Relaxed structures: TaRhNi2

In TaRhNi2, every Ta atom was replaced by Nb, Mo or W. Each began in the structure of TaRhNi2, and the atoms and the lattice relaxed within its symmetry.

NbRhNi2 (P4/mmm), relaxed in PBEsol:
{"group": "P4/mmm", "cell": {"a": 3.68, "c": 3.76}, "sites": [["Nb", "1a", 0, 0, 0], ["Ni", "2e", 0, 0.5, 0.5], ["Rh", "1c", 0.5, 0.5, 0]]}

NbRhNi2 (P4/mmm), relaxed in r2SCAN+rVV10:
{"group": "P4/mmm", "cell": {"a": 3.685, "c": 3.769}, "sites": [["Nb", "1a", 0, 0, 0], ["Ni", "2e", 0, 0.5, 0.5], ["Rh", "1c", 0.5, 0.5, 0]]}

NbRhNi2 (P4/mmm), relaxed in HSE06:
{"group": "P4/mmm", "cell": {"a": 3.67, "c": 3.788}, "sites": [["Nb", "1a", 0, 0, 0], ["Ni", "2e", 0, 0.5, 0.5], ["Rh", "1c", 0.5, 0.5, 0]]}

MoRhNi2 (P4/mmm), spin-polarized, relaxed in PBEsol:
{"group": "P4/mmm", "cell": {"a": 3.661, "c": 3.685}, "sites": [["Mo", "1a", 0, 0, 0], ["Ni", "2e", 0, 0.5, 0.5], ["Rh", "1c", 0.5, 0.5, 0]]}

MoRhNi2 (P4/mmm), spin-polarized, relaxed in r2SCAN+rVV10:
{"group": "P4/mmm", "cell": {"a": 3.67, "c": 3.683}, "sites": [["Mo", "1a", 0, 0, 0], ["Ni", "2e", 0, 0.5, 0.5], ["Rh", "1c", 0.5, 0.5, 0]]}

MoRhNi2 (P4/mmm), spin-polarized, relaxed in HSE06:
{"group": "P4/mmm", "cell": {"a": 3.659, "c": 3.702}, "sites": [["Mo", "1a", 0, 0, 0], ["Ni", "2e", 0, 0.5, 0.5], ["Rh", "1c", 0.5, 0.5, 0]]}

WRhNi2 (P4/mmm), relaxed in PBEsol:
{"group": "P4/mmm", "cell": {"a": 3.677, "c": 3.673}, "sites": [["Ni", "2e", 0, 0.5, 0.5], ["Rh", "1c", 0.5, 0.5, 0], ["W", "1a", 0, 0, 0]]}

WRhNi2 (P4/mmm), relaxed in r2SCAN+rVV10:
{"group": "P4/mmm", "cell": {"a": 3.68, "c": 3.671}, "sites": [["Ni", "2e", 0, 0.5, 0.5], ["Rh", "1c", 0.5, 0.5, 0], ["W", "1a", 0, 0, 0]]}

WRhNi2 (P4/mmm), relaxed in HSE06:
{"group": "P4/mmm", "cell": {"a": 3.66, "c": 3.708}, "sites": [["Ni", "2e", 0, 0.5, 0.5], ["Rh", "1c", 0.5, 0.5, 0], ["W", "1a", 0, 0, 0]]}

WRhNi2 (P4/mmm), held on the lattice of TaRhNi2, spin-polarized, relaxed in r2SCAN:
{"group": "P4/mmm", "cell": {"a": 3.694, "c": 3.771}, "sites": [["Ni", "2e", 0, 0.5, 0.5], ["Rh", "1c", 0.5, 0.5, 0], ["W", "1a", 0, 0, 0]]}

WRhNi2 (P4/mmm), held on the lattice of TaRhNi2, spin-polarized, relaxed in PBEsol:
{"group": "P4/mmm", "cell": {"a": 3.684, "c": 3.752}, "sites": [["Ni", "2e", 0, 0.5, 0.5], ["Rh", "1c", 0.5, 0.5, 0], ["W", "1a", 0, 0, 0]]}

WRhNi2 (P4/mmm), held on the lattice of TaRhNi2, spin-polarized, relaxed in r2SCAN+rVV10:
{"group": "P4/mmm", "cell": {"a": 3.684, "c": 3.757}, "sites": [["Ni", "2e", 0, 0.5, 0.5], ["Rh", "1c", 0.5, 0.5, 0], ["W", "1a", 0, 0, 0]]}

WRhNi2 (P4/mmm), held on the lattice of TaRhNi2, spin-polarized, relaxed in HSE06:
{"group": "P4/mmm", "cell": {"a": 3.676, "c": 3.781}, "sites": [["Ni", "2e", 0, 0.5, 0.5], ["Rh", "1c", 0.5, 0.5, 0], ["W", "1a", 0, 0, 0]]}
